Computed properties of NiMo7 (P4/mmm)

This crystal was derived from TiMo7 (P4/mmm) by replacing Ti by Ni.

VASP relaxed the cell in r2SCAN, with PBE PAW potentials (Ni, Mo_sv), a 500 eV cutoff, Gaussian smearing of 0.1 eV. That geometry also served for LDA (VASP). A copy was also relaxed with PBEsol (Quantum ESPRESSO) and the machine-learned potential MACE-MPA-0.

Computing times, on virtual CPUs of a shared Intel Xeon server
Method | k-points | One run
r2SCAN (VASP) | 8×8×6 | not given
PBEsol (Quantum ESPRESSO) | 8×8×6 | 2.4 min on 8 CPUs
LDA (VASP) | 8×8×6 | not given
MS0 (VASP) | 8×8×6 | not given
MACE-MPA-0 | n/a | under 1 s on 1 CPU
One run is the wall time to compute the 8-atom cell from scratch, at fixed geometry with those k-points, plus any analysis of its bands, orbitals and charges, which differs between methods.

The properties listed below are for a state with no moment on Ni. The density of states is a broadened average over interpolated bands, and can be 20% or more from the value at the Fermi level itself.

{"space_group": "P4/mmm (No. 123)", "abc_angstrom": [4.425, 4.425, 6.198], "angles": [90, 90, 90], "sites": [["Ni", "1a", 0, 0, 0], ["Mo", "1b", 0, 0, 0.5], ["Mo", "1c", 0.5, 0.5, 0], ["Mo", "1d", 0.5, 0.5, 0.5], ["Mo", "4i", 0, 0.5, 0.2516]]}

Method | Formation energy (eV/atom) | Volume per atom (Å³) | Bulk modulus (GPa) | Density of states at E_F (states/eV per atom)
r2SCAN | 0.135 | 15.17 | n/a | 0.77
PBEsol | 0.120 | 14.79 | n/a | 0.86
MACE-MPA-0 | 0.108 | 15.18 | 264 | n/a
LDA | n/a | n/a | n/a | 0.90

It has no band gap in r2SCAN, and the states at the Fermi level are mainly Mo d and Ni d.

At 0 K, MACE-MPA-0 finds no imaginary vibration in a supercell of 64 atoms. In r2SCAN it is unstable against its elements.